Relaxed structures: In6Te3Se2S

In a sheet of In6Te3Se2S, every In atom was replaced by Al or Ga. Each began in the structure of In6Te3Se2S, and the atoms and the in-plane lattice relaxed within its symmetry.

A sheet of In6Te3Se2S, relaxed in PBE+D3(BJ) (VASP):
12
Lattice="6.1889 -0.0316 0 -1.4132 3.9681 0 0 0 25.1271" pbc="T T F"
Se 0.24 2.321 6.137
In 4.7 3.91 7.459
In 2.099 2.983 7.995
Te 1.768 0.63 9.588
Se 4.81 1.713 10.934
In 3.113 3.344 12.284
In 0.528 2.424 12.727
Te 0.219 0.078 14.337
S 3.266 1.163 15.677
In 1.612 2.81 16.863
In 5.169 1.841 17.331
Te 3.48 3.475 18.975

A sheet of Al6Te3Se2S, relaxed in PBE+D3(BJ) (VASP):
12
Lattice="5.4116 -0.1329 0 -1.3023 3.6566 0 0 0 24.8285" pbc="T T F"
Se 0.215 2.137 4.969
Al 0.009 0.003 6.24
Al 1.783 2.695 6.817
Te 1.565 0.558 8.386
Se 4.225 1.505 10.884
Al 2.711 3.026 12.143
Al 0.386 2.198 12.718
Te 0.164 0.058 14.28
S 2.816 1.003 16.583
Al 1.346 2.539 17.647
Al 4.405 1.569 18.194
Te 2.922 3.101 19.786

A sheet of Ga6Te3Se2S, relaxed in PBE+D3(BJ) (VASP):
12
Lattice="5.4276 -0.1526 0 -1.3183 3.7017 0 0 0 24.4895" pbc="T T F"
Se 0.148 2.139 5.097
Ga 4.023 3.518 6.361
Ga 1.78 2.719 6.933
Te 1.549 0.552 8.468
Se 4.215 1.501 10.75
Ga 2.656 3.031 12
Ga 0.427 2.238 12.565
Te 0.189 0.067 14.085
S 2.853 1.016 16.123
Ga 1.328 2.559 17.205
Ga 4.495 1.601 17.735
Te 2.99 3.151 19.299
